Ti2TaNbC4 (P4/mmm)

This crystal was derived from Hf2TaNbC4 (P4/mmm; itself made from TaC by substitution) by replacing Hf by Ti.

The DFT code relaxed the cell in PBEsol, with the DFT code's soft PAW datasets, plane waves to 420 eV, Gaussian smearing of 0.1 eV. A copy was also relaxed with the machine-learned potential MACE-MPA-0.

Computing times, on virtual CPUs of a shared Intel Xeon (Granite Rapids) server
Method | k-points | One run
PBEsol | 12×12×4 | 46 s on 1 CPU
r2SCAN | 12×12×4 | 54 s on 1 CPU
MACE-MPA-0 | n/a | under 1 s on 1 CPU
One run is the wall time to compute the 8-atom cell from scratch, at fixed geometry with those k-points, plus any analysis of its bands, orbitals and charges, which differs between methods.

The formation energy's elemental references include diamond-cubic C. The resistivity is only the part that phonons cause in a perfect, ordered crystal, by the Boltzmann equation with harmonic phonons and no thermal expansion. In tests, half of 39 compounds measured 1.2 to 2 times PBEsol's, in part from their defects. A third measured more, carbides often several times as much, and a few somewhat less. Spin-orbit coupling is left out, and can matter with Ta: in tests with Ta, W, Re, Ir and Pt, leaving it out put the resistivity 4 to 36% low. The mean over directions is the inverse of the mean conductivity, and is near a polycrystal's value.

data_Ti2TaNbC4
_symmetry_space_group_name_H-M 'P4/mmm'
_symmetry_Int_Tables_number 123
_cell_length_a 3.099
_cell_length_b 3.099
_cell_length_c 8.733
_cell_angle_alpha 90
_cell_angle_beta 90
_cell_angle_gamma 90
loop_
_atom_site_label
_atom_site_fract_x
_atom_site_fract_y
_atom_site_fract_z
C1 0 0 0.5
C2 0.5 0.5 0.2513
C3 0 0 0
Nb1 0.5 0.5 0
Ti1 0 0 0.248
Ta1 0.5 0.5 0.5

Formation energy (eV/atom): PBEsol gives −0.839, MACE-MPA-0 gives −0.780
Volume per atom (Å³): PBEsol gives 10.48, MACE-MPA-0 gives 10.74
Resistivity from phonons at 300 K (mean over directions), in μΩ cm: PBEsol gives 17.0
Bulk modulus (GPa): PBEsol gives 302, MACE-MPA-0 gives 308

It has no band gap in PBEsol.

At 0 K, PBEsol finds no imaginary vibration in a supercell of 144 atoms.